Monoclinic Co10Ag3Pd from first principles

Co10Ag3Pd was modelled from Co5Pd2 (R-3m; itself made from Co by substitution) by replacing 75% of the Pd by Ag in an ordered pattern.

Structure relaxed by PBE in a DFT program. Relaxed separately: the machine-learned potential MACE-MPA-0.

Computing times, on virtual CPUs of a shared Intel Xeon (Granite Rapids) server
Method | k-points | One run
PBE | 12×7×2 | 2.8 min on 12 CPUs
MACE-MPA-0 | n/a | under 1 s on 1 CPU
One run is the wall time to compute the 14-atom cell from scratch, at fixed geometry with those k-points, plus any analysis of its bands, orbitals and charges, which differs between methods.

The density of states is a broadened average over interpolated bands, and can be 20% or more from the value at the Fermi level itself. The spins were started parallel, and another order may lie lower.

The crystal is monoclinic (Pm). Its primitive cell in extended XYZ format, in Å:
14
Lattice="2.6337 0 0 0 -4.561 0.0064 0 1.5415 -14.9765" pbc="T T T"
Co 0 -3.011 -14.93
Co 1.317 -0.747 -14.952
Co 0 -3.045 -1.894
Co 1.317 -0.753 -1.884
Co 0 0.002 -6.606
Co 1.317 -2.265 -6.584
Co 0 -3.013 -8.45
Co 1.317 -0.777 -8.484
Co 0 0 -13.03
Co 1.317 -2.228 -12.987
Ag 1.317 -3.797 -4.246
Ag 0 -1.516 -4.224
Ag 1.317 0.778 -10.746
Pd 0 -1.502 -10.745

Property | Method and value
Formation energy (eV/atom) | PBE gives 0.229, MACE-MPA-0 gives 0.230
Spin moment per atom (μB) | PBE gives 1.23
Volume per atom (Å³) | PBE gives 12.85, MACE-MPA-0 gives 12.95
Bulk modulus (GPa) | MACE-MPA-0 gives 157
Density of states within 0.4 eV of E_F (states/eV per atom) | PBE gives 0.99

It has no band gap in PBE, and the states at the Fermi level are mainly Co d.

At 0 K, MACE-MPA-0 finds no imaginary vibration at the zone centre. In PBE it is unstable against its elements.